Relaxed structures: HfNb2VN4

Films of HfNb2VN4 with (11-20) faces were cut to different thicknesses. Each has the bulk's composition, and bare surfaces. The in-plane lattice was held at the bulk's, and all atoms relaxed.

HfNb2VN4 (P3m1), relaxed in PBEsol:
{"group": "P3m1", "cell": {"a": 2.95, "c": 10.797}, "sites": [["Hf", "1b", "1/3", "2/3", 0.3817], ["N", "1c", "2/3", "1/3", 0.2487], ["N", "1c", "2/3", "1/3", 0.5129], ["N", "1c", "2/3", "1/3", 0.7421], ["N", "1c", "2/3", "1/3", 0.9966], ["Nb", "1a", 0, 0, 0.1248], ["Nb", "1b", "1/3", "2/3", 0.8684], ["V", "1a", 0, 0, 0.6248]]}

The (11-20) surface of HfNb2VN4 (P3m1), 4.4 Å film, relaxed in r2SCAN:
24
Lattice="10.9067 0 0 0 5.1343 0 0 0 15.9503" pbc="T T F"
N 0.045 0.841 6.548
N 8.191 0.809 6.503
N 2.773 0.881 6.528
Hf 6.762 2.287 6.496
N 5.337 0.871 6.596
Nb 1.426 2.293 6.618
Nb 9.609 4.551 6.579
V 4.012 4.649 6.879
Nb 9.55 1.826 7.975
V 4.094 1.855 7.975
N 2.76 3.344 7.975
N 5.437 3.346 7.975
N 8.19 3.404 7.975
N 10.881 3.45 7.975
Nb 1.433 4.984 7.975
Hf 6.773 5.04 7.975
V 4.012 4.649 9.072
Nb 1.426 2.293 9.332
N 0.045 0.841 9.402
N 8.191 0.809 9.447
N 2.773 0.881 9.422
N 5.337 0.871 9.354
Nb 9.609 4.551 9.371
Hf 6.762 2.287 9.455

The (11-20) surface of HfNb2VN4 (P3m1), 4.4 Å film, relaxed in PBEsol:
24
Lattice="10.7967 0 0 0 5.1101 0 0 0 15.9503" pbc="T T F"
N 8.122 0.825 6.512
N 2.746 0.863 6.544
Hf 6.692 2.304 6.5
N 0.037 0.836 6.552
N 5.276 0.873 6.601
Nb 1.415 2.288 6.624
Nb 9.495 4.505 6.587
V 3.99 4.606 6.864
V 4.053 1.845 7.975
Nb 9.453 1.81 7.975
N 2.732 3.34 7.975
N 5.372 3.33 7.975
N 8.11 3.389 7.975
N 10.785 3.424 7.975
Nb 1.408 4.965 7.975
Hf 6.706 5.019 7.975
V 3.99 4.606 9.087
N 5.276 0.873 9.349
Nb 1.415 2.288 9.326
N 0.037 0.836 9.398
N 8.122 0.825 9.438
N 2.746 0.863 9.407
Nb 9.495 4.505 9.363
Hf 6.692 2.304 9.45

The (11-20) surface of HfNb2VN4 (P3m1), 5.9 Å film, spin-polarized, relaxed in r2SCAN:
32
Lattice="10.9067 0 0 0 5.1343 0 0 0 17.4255" pbc="T T F"
Hf 6.739 2.339 6.413
N 8.202 0.864 6.504
N 0.04 0.852 6.608
N 5.34 0.865 6.6
Nb 1.433 2.347 6.591
Nb 9.54 4.493 6.551
N 2.776 0.87 6.666
V 4.078 4.554 6.767
N 0.013 3.417 7.916
N 2.775 3.394 7.918
N 5.399 3.391 7.872
N 8.198 3.426 7.869
V 4.09 1.76 8.002
Nb 9.541 1.753 7.961
Nb 1.411 5.064 7.98
Hf 6.771 5.108 7.961
Nb 1.411 2.496 9.445
V 4.09 4.327 9.424
N 2.775 0.827 9.507
N 0.013 0.85 9.51
Hf 6.771 2.541 9.464
Nb 9.541 4.32 9.464
N 5.399 0.824 9.553
N 8.198 0.859 9.556
V 4.078 1.987 10.659
N 0.04 3.42 10.818
N 2.776 3.437 10.76
N 5.34 3.432 10.825
Nb 1.433 4.914 10.835
Nb 9.54 1.926 10.874
N 8.202 3.431 10.922
Hf 6.739 4.906 11.013

The (11-20) surface of HfNb2VN4 (P3m1), 5.9 Å film, spin-polarized, relaxed in PBEsol:
32
Lattice="10.7967 0 0 0 5.1101 0 0 0 17.4255" pbc="T T F"
Hf 6.665 2.318 6.419
N 8.107 0.852 6.49
N 0.042 0.834 6.562
N 2.773 0.847 6.631
N 5.276 0.868 6.608
Nb 1.428 2.309 6.623
Nb 9.468 4.487 6.591
V 4.023 4.567 6.824
Nb 9.451 1.769 7.934
N 0.025 3.397 7.934
N 5.321 3.386 7.893
N 8.109 3.404 7.884
V 4.043 1.808 7.985
N 2.744 3.371 7.954
Nb 1.399 5.009 7.966
Hf 6.701 5.061 7.959
V 4.043 4.363 9.441
N 0.025 0.842 9.491
N 2.744 0.816 9.471
N 5.321 0.831 9.532
N 8.109 0.849 9.542
Nb 1.399 2.454 9.46
Hf 6.701 2.506 9.466
Nb 9.451 4.324 9.491
V 4.023 2.012 10.601
Nb 9.468 1.932 10.834
N 2.773 3.402 10.795
N 5.276 3.423 10.817
Nb 1.428 4.864 10.803
N 0.042 3.389 10.864
N 8.107 3.408 10.936
Hf 6.665 4.873 11.006

The (11-20) surface of HfNb2VN4 (P3m1), 7.4 Å film, spin-polarized, relaxed in r2SCAN (doubtful):
40
Lattice="10.9067 0 0 0 5.1343 0 0 0 18.9007" pbc="T T F"
Hf 6.754 2.343 6.374
N 8.207 0.858 6.48
Nb 9.565 4.491 6.539
N 0.05 0.862 6.582
N 5.341 0.874 6.574
Nb 1.421 2.346 6.587
N 2.776 0.879 6.658
V 4.049 4.527 6.733
Nb 9.532 1.76 7.945
N 0.015 3.421 7.942
N 5.391 3.393 7.879
N 8.184 3.424 7.861
Hf 6.76 5.108 7.911
V 4.108 1.761 7.995
N 2.781 3.39 7.969
Nb 1.418 5.076 7.992
N 2.786 0.841 9.45
N 0.019 0.852 9.45
N 5.373 0.861 9.45
N 8.184 0.859 9.45
Nb 1.405 2.533 9.45
Hf 6.761 2.571 9.45
V 4.103 4.279 9.45
Nb 9.534 4.29 9.45
V 4.108 1.761 10.906
N 2.781 3.39 10.932
Nb 1.418 5.076 10.909
Nb 9.532 1.76 10.956
N 0.015 3.421 10.959
N 5.391 3.393 11.022
N 8.184 3.424 11.04
Hf 6.76 5.108 10.99
N 2.776 0.879 12.243
V 4.049 4.527 12.168
N 0.05 0.862 12.319
N 5.341 0.874 12.327
Nb 1.421 2.346 12.314
N 8.207 0.858 12.421
Nb 9.565 4.491 12.362
Hf 6.754 2.343 12.526

The (11-20) surface of HfNb2VN4 (P3m1), 7.4 Å film, spin-polarized, relaxed in PBEsol:
40
Lattice="10.7967 0 0 0 5.1101 0 0 0 18.9007" pbc="T T F"
Hf 6.638 2.32 6.417
N 8.118 0.855 6.459
N 0.056 0.862 6.553
N 5.249 0.863 6.602
Nb 1.442 2.341 6.621
Nb 9.513 4.496 6.567
N 2.775 0.868 6.663
V 3.992 4.51 6.794
Nb 9.44 1.769 7.934
N 5.305 3.383 7.924
N 8.107 3.408 7.858
Hf 6.693 5.076 7.909
V 4.057 1.759 8.043
N 0.019 3.412 7.962
N 2.772 3.382 8.013
Nb 1.409 5.041 7.987
N 0.015 0.849 9.45
N 2.756 0.82 9.45
N 5.3 0.836 9.45
N 8.118 0.858 9.45
Nb 1.388 2.516 9.45
Hf 6.696 2.525 9.45
V 4.061 4.239 9.45
Nb 9.438 4.274 9.45
V 4.057 1.759 10.858
N 0.019 3.412 10.939
N 2.772 3.382 10.888
Nb 1.409 5.041 10.913
Nb 9.44 1.769 10.967
N 5.305 3.383 10.977
N 8.107 3.408 11.043
Hf 6.693 5.076 10.991
V 3.992 4.51 12.107
N 2.775 0.868 12.238
N 0.056 0.862 12.347
N 5.249 0.863 12.299
Nb 1.442 2.341 12.28
Nb 9.513 4.496 12.334
N 8.118 0.855 12.442
Hf 6.638 2.32 12.483
